Computed properties of BaIrAgIn2 (I4mm)

The starting structure is that of BaPt2In2 (I4/mmm), with Pt replaced by equal parts of Ir and Ag in one ordered arrangement.

Method
VASP relaxed the cell in r2SCAN, with PBE PAW potentials (Ag, In_d, Ba_sv_GW, Ir), a 520 eV cutoff, Gaussian smearing of 0.1 eV. A copy was also relaxed with PBEsol (VASP) and the machine-learned potential PET-MAD-S 1.6.

Computing times, on virtual CPUs of a shared server
Method | k-points | One run
r2SCAN (VASP) | 8×8×8 | not given
r2SCAN (GPAW) | 8×8×8 | 4.1 min on 8 CPUs
PBEsol (VASP) | 8×8×8 | not given
PET-MAD-S 1.6 | n/a | under 1 s on 1 CPU
One run is the wall time to compute the 5-atom cell from scratch, at fixed geometry with those k-points, plus any analysis of its bands, orbitals and charges, which differs between methods.

The density of states is a broadened average over interpolated bands, and can be 20% or more from the value at the Fermi level itself. The k-mesh alone can make changes of about 3% in the density of states, so its trend here is hardly resolved.

Properties
Method | Formation energy (eV/atom) | Volume per atom (Å³) | Bulk modulus (GPa) | Density of states at E_F (states/eV per atom)
r2SCAN | −0.306 | 25.37 | n/a | 0.57
PBEsol | −0.217 | 24.42 | n/a | 0.58
PET-MAD-S 1.6 | −0.343 | 25.11 | 60 | n/a

It has no band gap in r2SCAN.

Stability
At 0 K, PET-MAD-S 1.6 finds no imaginary vibration in a supercell of 40 atoms.

Structure
data_BaIrAgIn2
_symmetry_space_group_name_H-M 'I4mm'
_symmetry_Int_Tables_number 107
_cell_length_a 4.615
_cell_length_b 4.615
_cell_length_c 11.915
_cell_angle_alpha 90
_cell_angle_beta 90
_cell_angle_gamma 90
loop_
_atom_site_label
_atom_site_fract_x
_atom_site_fract_y
_atom_site_fract_z
Ag1 0 0 0.6062
In1 0 0.5 0.259
Ba1 0 0 0.9992
Ir1 0 0 0.3767